Relaxed structures: Ba4In2S5Te2

Films of Ba4In2S5Te2 with (100) faces were cut to different thicknesses. Each has the bulk's composition, and bare surfaces. Indices refer to the conventional cell of the ordered crystal (P4/mbm). The in-plane lattice was held at the bulk's, and all atoms relaxed.

Ba4In2S5Te2 (P4/mbm), relaxed in PBE (Quantum ESPRESSO):
{"group": "P4/mbm", "cell": {"a": 8.482, "c": 11.163}, "sites": [["Ba", "4e", 0, 0, 0.2783], ["Ba", "4g", 0.1598, 0.3402, 0], ["In", "4f", 0, 0.5, 0.3397], ["S", "2a", 0, 0, 0], ["S", "8k", 0.1558, 0.6558, 0.1947], ["Te", "4h", 0.1844, 0.3156, 0.5]]}

The (100) surface of Ba4In2S5Te2 (P4/mbm), 4.2 Å film, relaxed in PBE (Quantum ESPRESSO):
13
Lattice="8.4814 0 0 0 11.163 0 0 0 16.1178" pbc="T T F"
Te 2.441 5.582 6.702
S 5.674 2.103 6.895
S 5.674 9.06 6.895
Ba 2.826 0 6.979
S 0 0 8.059
Ba 0 3.061 8.059
In 4.241 3.728 8.059
In 4.241 7.435 8.059
Ba 0 8.102 8.059
Ba 5.655 0 9.138
S 2.807 2.103 9.223
S 2.807 9.06 9.223
Te 6.041 5.582 9.416

The (100) surface of Ba4In2S5Te2 (P4/mbm), 8.5 Å film, relaxed in PBE (Quantum ESPRESSO):
26
Lattice="8.4814 0 0 0 11.163 0 0 0 20.3618" pbc="T T F"
Te 2.426 5.582 6.53
S 5.596 2.066 6.806
S 5.596 9.097 6.806
Ba 3.065 0 6.864
In 4.218 3.77 7.861
In 4.218 7.393 7.861
S 0.222 0 7.98
Ba 8.355 3.051 8.285
Ba 8.355 8.112 8.285
S 2.907 2.166 9.305
S 2.907 8.997 9.305
Ba 5.745 0 9.367
Te 5.759 5.582 9.46
Te 1.519 5.582 10.902
Ba 1.504 0 10.995
S 7.148 2.166 11.056
S 7.148 8.997 11.056
Ba 4.115 3.051 12.077
Ba 4.115 8.112 12.077
S 4.463 0 12.382
In 8.459 3.77 12.501
In 8.459 7.393 12.501
Ba 7.306 0 13.497
S 1.355 2.066 13.556
S 1.355 9.097 13.556
Te 6.667 5.582 13.832

The (100) surface of Ba4In2S5Te2 (P4/mbm), 12.7 Å film, relaxed in PBE (Quantum ESPRESSO):
39
Lattice="8.4814 0 0 0 11.163 0 0 0 24.6058" pbc="T T F"
Te 2.416 5.582 6.511
S 5.522 2.057 6.835
S 5.522 9.106 6.835
Ba 3.017 0 6.889
S 0.164 0 7.928
In 4.152 3.762 7.911
In 4.152 7.401 7.911
Ba 8.305 3.043 8.202
Ba 8.305 8.12 8.202
Ba 5.653 0 9.395
S 2.841 2.196 9.369
S 2.841 8.967 9.369
Te 5.74 5.582 9.468
Te 1.569 5.582 10.748
Ba 1.374 0 10.939
S 7.16 2.155 11.007
S 7.16 9.008 11.007
S 4.241 0 12.303
Ba 4.241 3.101 12.303
In 0 3.808 12.303
In 0 7.355 12.303
Ba 4.241 8.062 12.303
S 1.321 2.155 13.599
S 1.321 9.008 13.599
Ba 7.108 0 13.667
Te 6.913 5.582 13.858
Te 2.741 5.582 15.138
Ba 2.829 0 15.211
S 5.64 2.196 15.237
S 5.64 8.967 15.237
Ba 0.177 3.043 16.404
Ba 0.177 8.12 16.404
S 8.318 0 16.678
In 4.329 3.762 16.695
In 4.329 7.401 16.695
Ba 5.465 0 17.717
S 2.959 2.057 17.771
S 2.959 9.106 17.771
Te 6.066 5.582 18.095
